Relaxed structures: Hf6C5N

The amount of Zr in Hf6C5N was varied, by putting it in place of one Hf atom (next to 5 C and 1 N) in cells of 24 and 12 atoms. In each cell the atoms and the lattice relaxed.

Hf6C5N (C2/m), relaxed in PBEsol (Quantum ESPRESSO):
{"group": "C2/m", "cell": {"a": 16.871, "b": 3.249, "c": 5.626, "beta": 109.47}, "sites": [["C", "2d", 0, 0.5, 0.5], ["C", "4i", 0.1652, 0, 0.8334], ["C", "4i", 0.1659, 0.5, 0.3309], ["Hf", "4i", 0.0835, 0, 0.4171], ["Hf", "4i", 0.0843, 0.5, 0.9164], ["Hf", "4i", 0.2498, 0, 0.2497], ["N", "2a", 0, 0, 0]]}

Hf6C5N (C2/m), relaxed in r2SCAN+rVV10 (VASP):
{"group": "C2/m", "cell": {"a": 16.93, "b": 3.26, "c": 5.645, "beta": 109.47}, "sites": [["C", "2d", 0, 0.5, 0.5], ["C", "4i", 0.1651, 0, 0.8334], ["C", "4i", 0.1658, 0.5, 0.3306], ["Hf", "4i", 0.0836, 0, 0.4174], ["Hf", "4i", 0.0845, 0.5, 0.9162], ["Hf", "4i", 0.2498, 0, 0.2499], ["N", "2a", 0, 0, 0]]}

Zr substituting for Hf (next to 5 C and 1 N) in Hf6C5N (C2/m), 8.33% Zr, relaxed in PBEsol (Quantum ESPRESSO):
24
Lattice="-1.877 3.2525 5.3079 1.8769 3.2529 -5.3082 -6.5695 -1.626 -5.308" pbc="T T T"
C -2.836 1.628 -7.979
Hf -4.689 1.627 -6.634
C -3.769 0.001 -5.302
C -3.767 3.252 -5.302
Hf -5.616 0 -3.968
Hf -2.82 1.626 -3.982
Hf -5.618 3.253 -3.969
Zr -0.003 3.253 -3.981
C -4.71 1.626 -2.671
C -7.504 0.008 -2.647
C -7.503 3.245 -2.647
C -1.867 3.253 -2.633
Hf -3.752 0 -1.327
Hf -6.565 1.627 -1.324
Hf -0.951 1.626 -1.339
Hf -3.755 3.253 -1.328
Hf -0.951 4.88 -1.339
N -8.432 1.626 -0.01
C -2.807 1.635 -0.011
N -0.001 3.253 0
C -2.807 4.872 -0.011
Hf -4.696 1.627 1.326
Hf -1.881 3.253 1.327
C -3.735 3.252 2.67

Zr substituting for Hf (next to 5 C and 1 N) in Hf6C5N (C2/m), 16.7% Zr, relaxed in PBEsol (Quantum ESPRESSO):
12
Lattice="0 3.2558 0 -1.8795 0 5.3152 6.5741 -1.6279 5.3138" pbc="T T T"
Hf 0.954 1.628 1.341
C 1.858 0 2.638
C -0.931 1.628 2.673
Hf 0.005 0 3.99
Hf 2.815 1.628 3.983
N -1.865 0 5.305
C 3.758 0 5.296
C 0.925 1.628 5.323
Hf 1.872 0 6.642
Zr 4.692 1.628 6.644
C 2.827 1.628 7.994
Hf 3.744 0 9.289

Zr substituting for Hf (next to 5 C and 1 N) in Hf6C5N (C2/m), 16.7% Zr, relaxed in r2SCAN+rVV10 (VASP):
12
Lattice="0 3.2695 0 -1.8869 0 5.3373 6.6021 -1.6347 5.3365" pbc="T T T"
Hf 0.962 1.635 1.35
C 1.864 0 2.647
C -0.931 1.635 2.688
Hf 0.006 0 4.006
Hf 2.827 1.635 4.001
N -1.869 0 5.325
C 3.772 0 5.313
C 0.928 1.635 5.347
Hf 1.879 0 6.668
Zr 4.711 1.635 6.673
C 2.839 1.635 8.031
Hf 3.757 0 9.325
